Relaxed structures: SrSe

Hydrostatic pressure was applied to SrSe. The atoms and the lattice relaxed at each pressure.

SrSe (Fm-3m), at 1 GPa, relaxed in r2SCAN (VASP):
{"group": "Fm-3m", "cell": {"a": 6.233}, "sites": [["Se", "4b", 0, 0, 0.5], ["Sr", "4a", 0, 0, 0]]}

SrSe (Fm-3m), at 1 GPa, relaxed in PBE (ABINIT):
{"group": "Fm-3m", "cell": {"a": 6.242}, "sites": [["Se", "4b", 0, 0, 0.5], ["Sr", "4a", 0, 0, 0]]}

SrSe (Fm-3m), at 1 GPa, relaxed in rSCAN (GPAW):
{"group": "Fm-3m", "cell": {"a": 6.225}, "sites": [["Se", "4b", 0, 0, 0.5], ["Sr", "4a", 0, 0, 0]]}

SrSe (Fm-3m), at 1 GPa, relaxed in optB88-vdW (SIESTA):
{"group": "Fm-3m", "cell": {"a": 6.231}, "sites": [["Se", "4b", 0, 0, 0.5], ["Sr", "4a", 0, 0, 0]]}

SrSe (Fm-3m), at 2 GPa, relaxed in r2SCAN (VASP):
{"group": "Fm-3m", "cell": {"a": 6.193}, "sites": [["Se", "4b", 0, 0, 0.5], ["Sr", "4a", 0, 0, 0]]}

SrSe (Fm-3m), at 2 GPa, relaxed in rSCAN (GPAW):
{"group": "Fm-3m", "cell": {"a": 6.185}, "sites": [["Se", "4b", 0, 0, 0.5], ["Sr", "4a", 0, 0, 0]]}

SrSe (Fm-3m), at 2 GPa, relaxed in optB88-vdW (SIESTA):
{"group": "Fm-3m", "cell": {"a": 6.19}, "sites": [["Se", "4b", 0, 0, 0.5], ["Sr", "4a", 0, 0, 0]]}

SrSe (Fm-3m), at 4 GPa, relaxed in r2SCAN (VASP):
{"group": "Fm-3m", "cell": {"a": 6.121}, "sites": [["Se", "4b", 0, 0, 0.5], ["Sr", "4a", 0, 0, 0]]}

SrSe (Fm-3m), at 4 GPa, relaxed in rSCAN (GPAW):
{"group": "Fm-3m", "cell": {"a": 6.114}, "sites": [["Se", "4b", 0, 0, 0.5], ["Sr", "4a", 0, 0, 0]]}

SrSe (Fm-3m), at 4 GPa, relaxed in optB88-vdW (SIESTA):
{"group": "Fm-3m", "cell": {"a": 6.119}, "sites": [["Se", "4b", 0, 0, 0.5], ["Sr", "4a", 0, 0, 0]]}
